Crystal record: Ag2Pb2Br3I3 (R3)

This crystal was modelled from Au2Pb2Cl3I3 (R3; itself made from InGeCl3 by substitution) by replacing Cl by Br, then replacing Au by Ag.

The geometry is from PBEsol (GPAW, 550 eV cutoff) under symmetry constraints. Single-point runs followed with the hybrid HSE06 (VASP). Values from the machine-learned potential PET-OMat-S follow a separate relaxation.

Computing times, on virtual CPUs of a shared server
Method | k-points | One run
PBEsol (GPAW) | 4×4×4 | 3.4 min on 2 CPUs
rSCAN (VASP) | 4×4×4 | not given
HSE06 (VASP) | 2×2×2 | not given
PET-OMat-S | n/a | under 1 s on 1 CPU
One run is the wall time to compute the 10-atom cell from scratch, at fixed geometry with those k-points, plus any analysis of its bands, orbitals and charges, which differs between methods.

An atom moved by 1.4 Å as the cell relaxed, so its bonds may not be those that it was built with. Spin-orbit coupling is left out of the properties listed below, though the crystal holds I and Pb. The formation energy's elemental references include the Br2 molecule and the I2 molecule.

data_Ag2Pb2Br3I3
_symmetry_space_group_name_H-M 'R3'
_symmetry_Int_Tables_number 146
_cell_length_a 7.584
_cell_length_b 7.584
_cell_length_c 21.071
_cell_angle_alpha 90
_cell_angle_beta 90
_cell_angle_gamma 120
loop_
_atom_site_label
_atom_site_fract_x
_atom_site_fract_y
_atom_site_fract_z
Br1 0.3543 0.3283 0.0838
I1 0.3592 0.0051 0.2458
Ag1 0 0 0.2398
Ag2 0 0 0.8289
Pb1 0 0 0.0185
Pb2 0 0 0.4811

Pb has 3 Br at 2.94 to 2.97 and 3 I at 3.22 to 3.29 Å.

At 0 K, PET-OMat-S finds no imaginary vibration in a supercell of 80 atoms.

Property | Method and value
Band gap (eV) | PBEsol gives 2.01, HSE06 gives 3.06
Formation energy (eV/atom) | PBEsol gives −0.674, PET-OMat-S gives −0.703
Volume per atom (Å³) | PBEsol gives 34.99, PET-OMat-S gives 37.96
Bulk modulus (GPa) | PET-OMat-S gives 17
Harmonic-mean electron mass (m_e) | PBEsol gives 0.373

In PBEsol the gap is nearly direct; the valence edge is mainly I p and Ag d; the conduction edge is mainly Pb p.